Crystal record: YCr2Ni3 (P6/mmm)

The starting structure is that of YNi3Ga2 (P6/mmm), with Ga replaced by Cr.

Method
VASP relaxed the atoms and the lattice in PBE, with PBE PAW potentials (Cr_pv, Ni_pv, Y_sv), a 520 eV cutoff, Gaussian smearing of 0.1 eV and 4×4×7 k-points along the computed cell's own vectors. The spins are collinear and spin–orbit coupling is left out, so no moment has an orbital part. An atom's moment is the part within a sphere round it, so the atoms' moments needn't add up to the cell's. In a test, such moments on V to Ni lay typically 0.2 to 0.4 μB from measured ordered moments. In a test, a search of spin orders like the one below ended with antiparallel spins for three in four known antiferromagnets, and with parallel ones for seven in eight ferromagnets.

Computing times, on virtual CPUs of a shared Intel Xeon server
Method | k-points | Work | Runs | Total CPU time
PBE (VASP) | 4×4×7 | 1 cell of 18 atoms, relaxed | 10 | 8.5 h
A total includes any relaxation, mostly from another method's geometry, and further runs for band edges, spin states, other properties or references, whose cells and meshes can differ.

The PBE formation energy is against the pure elements, each relaxed by the same method, and has no fitted corrections. In a test on known compounds, such values lay typically 0.05 eV per atom from measured enthalpies, and over 0.18 in one case of ten. It doesn't show whether the crystal is stable against other compounds.

Structure
The crystal is hexagonal (P6/mmm). Its 18-atom cell in POSCAR format:
YCr2Ni3
1.0
8.7266 0 0
-4.3633 7.5574 0
0 0 4.0168
Cr Ni Y
6 9 3
Direct
0.2948 0.2948 0.5
0.7052 0 0.5
0.7052 0.7052 0.5
0 0.2948 0.5
0 0.7052 0.5
0.2948 0 0.5
0.1847 0.3694 0
0.8153 0.6306 0
0.1847 0.8153 0
0.6306 0.8153 0
0.3694 0.1847 0
0.8153 0.1847 0
0.5 0 0
0 0.5 0
0.5 0.5 0
0 0 0
0.3333 0.6667 0.5
0.6667 0.3333 0.5

Spin moments in μB, in the same order of atoms:
PBE: 2.55 2.55 −2.55 −2.55 2.55 −2.55 0.00 0.00 0.00 0.00 0.00 0.00 0.00 0.00 0.00 0.00 0.00 0.00

Results
Property | Method and value
Net spin moment of the 18-atom cell | PBE gives 0.00 μB
Formation energy | PBE gives −0.059 eV/atom
Volume | PBE gives 14.72 Å³ per atom

In PBE the state given has antiparallel spins that cancel, and no gap or one of under 0.1 eV. Its spins started with sizes of 3 μB on Cr. The crystal was first relaxed from a start with parallel spins, and two other patterns of signs were then tried at that geometry. The lower lay 140 meV per atom of Cr below the first state, so it was relaxed in its turn and is the one given. The first had parallel spins, with a net moment of 6.26 μB for this cell. An order that wasn't tried may lie lower. The relaxation kept the symmetry of the atoms and their starting spins. Any distortions of under 0.02 Å were then averaged out.